Crystal record: Mn4P (Pm-3m)

Mn4P was modelled from Mn4N (Pm-3m) by replacing N by P.

The geometry is from PBE (our DFT code, 420 eV cutoff) under symmetry constraints. Single-point runs followed with the hybrid HSE06 (our DFT code). Values from the machine-learned potential PET-OMat-S and r2SCAN (VASP) follow a separate relaxation.

Computing times, on virtual CPUs of a shared Intel Xeon (Granite Rapids) server
Method | k-points | One run
PBE (our DFT code) | 10×10×10 | 1.7 min on 1 CPU
r2SCAN (VASP) | 10×10×10 | not given
HSE06 (our DFT code) | 6×6×6 | 48 s on 8 CPUs
PET-OMat-S | n/a | under 1 s on 1 CPU
One run is the wall time to compute the 5-atom cell from scratch, at fixed geometry with those k-points, plus any analysis of its bands, orbitals and charges, which differs between methods.

A machine-learned potential finds that this structure, once disturbed, distorts and gains at least 539 meV per atom. The density of states is a broadened average over interpolated bands, and can be 20% or more from the value at the Fermi level itself. The formation energy's elemental references include antiferromagnetic fcc Mn and orthorhombic P. Bulk Mn4P was computed with parallel spins. At its relaxed geometry under PBE, the lower of two antiparallel starts ends about 55 meV per magnetic atom lower, so the moment, gap and stability given are not the ground state's.

{"space_group": "Pm-3m (No. 221)", "abc_angstrom": [4.311, 4.311, 4.311], "angles": [90, 90, 90], "sites": [["P", "1b", 0.5, 0.5, 0.5], ["Mn", "1a", 0, 0, 0], ["Mn", "3c", 0, 0.5, 0.5]]}

Property | PBE | HSE06 | PET-OMat-S | r2SCAN
Formation energy (eV/atom) | 0.389 | n/a | 0.356 | 0.125
Spin moment per atom (μB) | 2.59 | 3.07 | n/a | 2.96
Volume per atom (Å³) | 16.02 | n/a | 17.00 | 17.04
Bulk modulus (GPa) | 76 | n/a | 53 | n/a
Density of states at E_F (states/eV per atom) | 0.84 | n/a | n/a | 0.57
Shear modulus (GPa) | 33 | n/a | 17 | n/a
Debye temperature from elasticity (K) | 332 | n/a | 245 | n/a

It has no band gap in PBE, and the states at the Fermi level are mainly Mn d.

At 0 K, PBE finds it unstable in this magnetic order. In PBE it is unstable against its elements.